Relaxed structures: SiGe

In SiGe, one Si atom in 16 (next to 1 Ge and 3 Si) was replaced by Co or Ga. All runs used one cell of 32 atoms, in which the atoms and the lattice relaxed.

SiGe (Cc), relaxed in PBEsol (GPAW):
{"group": "Cc", "cell": {"a": 7.871, "b": 15.711, "c": 6.801, "beta": 125.33}, "sites": [["Ge", "4a", 0.1845, 0.4356, 0.7513], ["Ge", "4a", 0.1853, 0.3095, 0.2458], ["Ge", "4a", 0.1865, 0.1854, 0.7481], ["Ge", "4a", 0.3181, 0.4365, 0.504], ["Si", "4a", 0.1931, 0.0615, 0.2539], ["Si", "4a", 0.3098, 0.0606, 0.0018], ["Si", "4a", 0.3108, 0.1845, 0.4964], ["Si", "4a", 0.3118, 0.3105, 0.9985]]}

Ga substituting for Si (next to 1 Ge and 3 Si) in SiGe (Cc), 1 in 16, relaxed in PBEsol (GPAW) (doubtful):
32
Lattice="7.8747 -0.0034 -0.0047 3.934 7.8791 -0.0069 -0.0067 -0.0064 11.1184" pbc="T T T"
Ge 6.431 1.003 0.006
Ga 0.542 0.962 1.431
Ge 4.403 1.012 1.37
Ge 4.425 4.941 1.39
Ge 8.361 4.888 1.376
Si 8.356 2.938 2.772
Si 4.423 2.966 2.76
Si 4.387 6.888 2.808
Ge 8.388 6.898 2.785
Ge 6.39 2.931 4.164
Ge 2.454 3.012 4.151
Ge 6.363 6.843 4.178
Si 10.355 6.887 4.193
Si 10.327 4.964 5.543
Si 6.366 0.95 5.554
Ge 2.48 0.998 5.565
Si 6.393 4.889 5.558
Ge 4.423 4.897 6.922
Ge 8.363 4.923 6.935
Si 4.454 0.963 6.961
Ge 8.333 1.005 6.957
Si 4.423 2.922 8.284
Si 8.358 2.972 8.336
Si 8.331 6.9 8.309
Ge 4.446 6.882 8.367
Ge 2.474 2.916 9.708
Ge 6.372 2.987 9.7
Si 6.441 6.901 9.732
Ge 10.279 6.864 9.728
Si 2.447 0.947 11.085
Si 2.449 4.889 11.107
Si 6.387 4.965 11.092
